Relaxed structures: In2GeSTe2

Films of In2GeSTe2 with (110) faces were cut to different thicknesses. Each has the bulk's composition, and bare surfaces. Indices refer to the conventional cell of the ordered crystal (I4mm). The in-plane lattice was held at the bulk's, and all atoms relaxed.

The (110) surface of In2GeSTe2 (I4mm), 5.9 Å film, relaxed in r2SCAN:
12
Lattice="9.4263 -0.0242 0 -1.9008 5.7006 0 0 0 15.9534" pbc="T T F"
Te 2.029 3.844 6.18
Te 7.451 5.652 6.379
In 4.705 4.736 6.645
In 2.912 0.971 6.713
S 5.824 1.942 6.718
Ge 8.132 2.711 6.805
Ge 7.182 5.562 9.148
In 1.961 3.821 9.24
S 4.873 4.792 9.235
In 5.656 1.886 9.309
Te 8.401 2.801 9.575
Te 2.979 0.993 9.773

The (110) surface of In2GeSTe2 (I4mm), 5.9 Å film, relaxed in PBEsol:
12
Lattice="9.3378 0.0004 0 -1.8683 5.6033 0 0 0 15.9534" pbc="T T F"
Te 1.911 3.75 6.206
Te 7.448 5.596 6.389
In 2.957 0.986 6.731
S 5.728 1.91 6.676
In 4.661 4.667 6.664
Ge 8.107 2.703 6.809
Ge 7.173 5.505 9.145
In 2.023 3.788 9.222
In 5.595 1.866 9.289
S 4.794 4.712 9.277
Te 8.382 2.795 9.564
Te 2.845 0.949 9.748

The (110) surface of In2GeSTe2 (I4mm), 8.9 Å film, relaxed in r2SCAN:
18
Lattice="9.4263 -0.0242 0 -1.9008 5.7006 0 0 0 18.9068" pbc="T T F"
Te 2.119 3.874 6.09
In 2.952 0.984 6.388
Te 7.417 5.64 6.399
Ge 8.054 2.686 6.594
S 5.856 1.952 6.663
In 4.732 4.745 6.791
Te 2.742 0.914 9.453
In 5.616 1.873 9.453
Te 8.44 2.814 9.453
In 1.99 3.831 9.453
S 4.718 4.74 9.453
Ge 7.388 5.631 9.453
In 4.732 4.745 12.116
S 5.856 1.952 12.244
Ge 8.054 2.686 12.313
In 2.952 0.984 12.519
Te 7.417 5.64 12.508
Te 2.119 3.874 12.817

The (110) surface of In2GeSTe2 (I4mm), 8.9 Å film, relaxed in PBEsol:
18
Lattice="9.3378 0.0004 0 -1.8683 5.6033 0 0 0 18.9068" pbc="T T F"
Te 2.002 3.781 6.161
In 2.962 0.988 6.423
Te 7.419 5.587 6.423
Ge 8.032 2.678 6.628
S 5.785 1.929 6.666
In 4.688 4.676 6.767
Te 2.704 0.901 9.453
In 5.565 1.855 9.453
Te 8.384 2.796 9.453
In 2.013 3.784 9.453
S 4.69 4.677 9.453
Ge 7.306 5.549 9.453
In 4.688 4.676 12.14
S 5.785 1.929 12.24
Ge 8.032 2.678 12.279
In 2.962 0.988 12.484
Te 7.419 5.587 12.484
Te 2.002 3.781 12.746

The (110) surface of In2GeSTe2 (I4mm), 11.8 Å film, relaxed in r2SCAN:
24
Lattice="9.4263 -0.0242 0 -1.9008 5.7006 0 0 0 21.8603" pbc="T T F"
Te 2.143 3.882 5.877
Te 7.385 5.63 6.249
In 3.127 1.043 6.339
S 5.809 1.937 6.629
Ge 8.05 2.684 6.608
In 4.722 4.742 6.747
In 1.989 3.83 9.049
Ge 7.523 5.676 9.077
S 4.51 4.671 9.251
Te 2.707 0.903 9.357
Te -0.915 2.862 9.363
In 5.628 1.877 9.485
In 4.678 4.727 12.376
Te 0.036 0.012 12.497
Te 1.757 3.753 12.504
S 5.46 1.821 12.609
In 2.94 0.98 12.811
Ge 8.474 2.825 12.783
In 5.672 1.891 15.114
S 4.858 4.787 15.232
Ge 7.099 5.534 15.252
In 2.177 3.893 15.521
Te 8.336 2.779 15.611
Te 3.093 1.031 15.983

The (110) surface of In2GeSTe2 (I4mm), 11.8 Å film, relaxed in PBEsol:
24
Lattice="9.3378 0.0004 0 -1.8683 5.6033 0 0 0 21.8603" pbc="T T F"
Te 2.023 3.788 6.058
Te 7.388 5.577 6.37
In 3.023 1.008 6.46
S 5.751 1.917 6.719
Ge 8.032 2.678 6.705
In 4.676 4.672 6.789
In 2.035 3.792 9.216
Ge 7.312 5.551 9.218
Te 2.703 0.901 9.439
S 4.694 4.678 9.379
In 5.573 1.858 9.482
Te -0.923 2.805 9.468
Te 0.011 0.004 12.392
Te 1.768 3.703 12.421
In 4.639 4.66 12.378
S 5.629 1.877 12.482
In 2.97 0.99 12.644
Ge 8.246 2.749 12.642
In 5.61 1.871 15.071
S 4.817 4.719 15.141
Ge 7.098 5.48 15.156
In 2.088 3.809 15.4
Te 8.322 2.775 15.49
Te 2.957 0.986 15.802
